Computed properties of RbCdSbF6 (P312)

This crystal was derived from RbHgBiF6 (P312) by replacing Hg by Cd, then replacing Bi by Sb.

r2SCAN: meta-GGA DFT (our DFT code), gave the structure
HSE06: hybrid DFT (our DFT code), at the r2SCAN geometry
PBEsol: plane-wave DFT (our DFT code), relaxed for itself
SevenNet-0: machine-learned potential, relaxed for itself

Computing times, on virtual CPUs of a shared Intel Xeon server
Method | k-points | One run
r2SCAN (our DFT code) | 5×5×4 | 2 min on 1 CPU
PBEsol (our DFT code) | 5×5×4 | 70 s on 1 CPU
r2SCAN+D3(BJ)-ATM (our DFT code) | 5×5×4 | 69 s on 1 CPU
r2SCANh (VASP) | 3×3×2 | not given
HSE06 (our DFT code) | 3×3×2 | 1.8 min on 1 CPU
HSE06+BSE (VASP) | 4×4×4 | not given
SevenNet-0 | n/a | under 1 s on 1 CPU
One run is the wall time to compute the 9-atom cell from scratch, at fixed geometry with those k-points, plus any analysis of its bands, orbitals and charges, which differs between methods. The time of a method with +BSE in its name includes its semilocal bands and screening, but not the run whose gap it borrows.

A machine-learned potential finds that this structure, once disturbed, distorts and gains at least 12 meV per atom. Spin-orbit coupling is left out of the properties listed below, though the crystal holds Sb.

The crystal is trigonal, P312 (No. 149), with a = 6.053 Å, c = 5.731 Å. Its sites are F 6l (0.0048, 0.6256, 0.298); Rb 1a (0, 0, 0); Cd 1f (2/3, 1/3, 1/2); Sb 1d (1/3, 2/3, 1/2). Rb has 6 F at 2.85 Å; Cd has 6 F at 2.24 Å; Sb has 6 F at 2.20 Å.

Property | Method and value
Band gap (eV) | r2SCAN gives 4.11, HSE06 gives 4.98, PBEsol gives 3.78
Formation energy (eV/atom) | r2SCAN gives −2.521, PBEsol gives −2.351, SevenNet-0 gives −2.362
Volume per atom (Å³) | r2SCAN gives 20.21, PBEsol gives 20.25, SevenNet-0 gives 21.16
Bulk modulus (GPa) | PBEsol gives 24
Harmonic-mean electron mass (m_e) | r2SCAN gives 1.082
Long-wavelength refractive index | r2SCAN gives 1.52, PBEsol gives 1.55
Shear modulus (GPa) | PBEsol gives 5

In r2SCAN the gap is indirect; the valence edge is mainly F p and Sb s. Excitons were added by the Bethe-Salpeter equation (HSE06+BSE, in VASP), on PBEsol bands moved rigidly to the gap of HSE06. In tests, such excitons' binding energies lay up to 35% above those of published calculations. The ions are held still. In a polar crystal their screening weakens the real binding, at times severalfold if it is well under 1 eV. The equation's k-mesh and limited bands can put its refractive index 5% off, or 10% near the absorption edge. HSE06's gap is often 1 to 3 eV too narrow in a wide-gap crystal, and about 1 eV in a thin film, which puts the excitons too low by as much, and an index up to 15% too high. In HSE06+BSE, the lowest direct exciton's binding energy is 1.76 eV, the lowest bright exciton's energy is 3.32 eV and the mean refractive index at 589 nm is 1.79. The binding energy counts from the smallest direct gap, and that exciton is bright.

At 0 K, r2SCAN finds it unstable, with imaginary vibration at the zone centre (down to 113i cm⁻¹).